Relaxed structures: CsPb2Cl5

One point defect at a time was put into CsPb2Cl5: Cl vacancy (4-fold site); Cs vacancy. The perfect cell has 32 atoms. Its lattice was held, and the atoms relaxed.

A neutral Cl vacancy (4-fold site) in CsPb2Cl5 (Immm), 32-atom cell, spin-polarized, relaxed in r2SCAN:
{"group": "Fmmm", "cell": {"a": 8.732, "b": 14.863, "c": 30.886}, "sites": [["Cl", "4b", 0, 0, 0.5], ["Cl", "8f", 0.25, 0.25, 0.25], ["Cl", "16m", 0, 0.1191, 0.328], ["Cl", "16m", 0, 0.1208, 0.1703], ["Cl", "32p", 0.2499, 0.1302, 0.4265], ["Cs", "8d", 0.25, 0, 0.25], ["Cs", "8h", 0, 0.2407, 0.5], ["Pb", "8i", 0, 0, 0.0752], ["Pb", "8i", 0, 0, 0.4094], ["Pb", "16j", 0.25, 0.25, 0.1596]]}

A neutral Cl vacancy (4-fold site) in CsPb2Cl5 (Immm), 32-atom cell, spin-polarized, relaxed in PBEsol:
{"group": "Fmmm", "cell": {"a": 8.666, "b": 14.617, "c": 30.511}, "sites": [["Cl", "4b", 0, 0, 0.5], ["Cl", "8f", 0.25, 0.25, 0.25], ["Cl", "16m", 0, 0.1186, 0.3276], ["Cl", "16m", 0, 0.1192, 0.17], ["Cl", "32p", 0.2496, 0.1311, 0.4257], ["Cs", "8d", 0.25, 0, 0.25], ["Cs", "8h", 0, 0.2422, 0.5], ["Pb", "8i", 0, 0, 0.0827], ["Pb", "8i", 0, 0, 0.4089], ["Pb", "16j", 0.25, 0.25, 0.1587]]}

A neutral Cs vacancy in CsPb2Cl5 (Immm), 32-atom cell, relaxed in r2SCAN:
{"group": "Fmmm", "cell": {"a": 8.732, "b": 14.863, "c": 30.886}, "sites": [["Cl", "8d", 0.25, 0, 0.25], ["Cl", "8h", 0, 0.247, 0.5], ["Cl", "16m", 0, 0.1289, 0.1729], ["Cl", "16m", 0, 0.1318, 0.3258], ["Cl", "32p", 0.2396, 0.1207, 0.4204], ["Cs", "4b", 0, 0, 0.5], ["Cs", "8f", 0.25, 0.25, 0.25], ["Pb", "16m", 0, 0.2457, 0.089], ["Pb", "16n", 0.2471, 0, 0.3407]]}

A neutral Cs vacancy in CsPb2Cl5 (Immm), 32-atom cell, relaxed in PBEsol:
{"group": "Fmmm", "cell": {"a": 8.666, "b": 14.617, "c": 30.511}, "sites": [["Cl", "8d", 0.25, 0, 0.25], ["Cl", "8h", 0, 0.2453, 0.5], ["Cl", "16m", 0, 0.1296, 0.173], ["Cl", "16m", 0, 0.1329, 0.3261], ["Cl", "32p", 0.2403, 0.12, 0.4203], ["Cs", "4b", 0, 0, 0.5], ["Cs", "8f", 0.25, 0.25, 0.25], ["Pb", "16m", 0, 0.2458, 0.0897], ["Pb", "16n", 0.2471, 0, 0.3412]]}
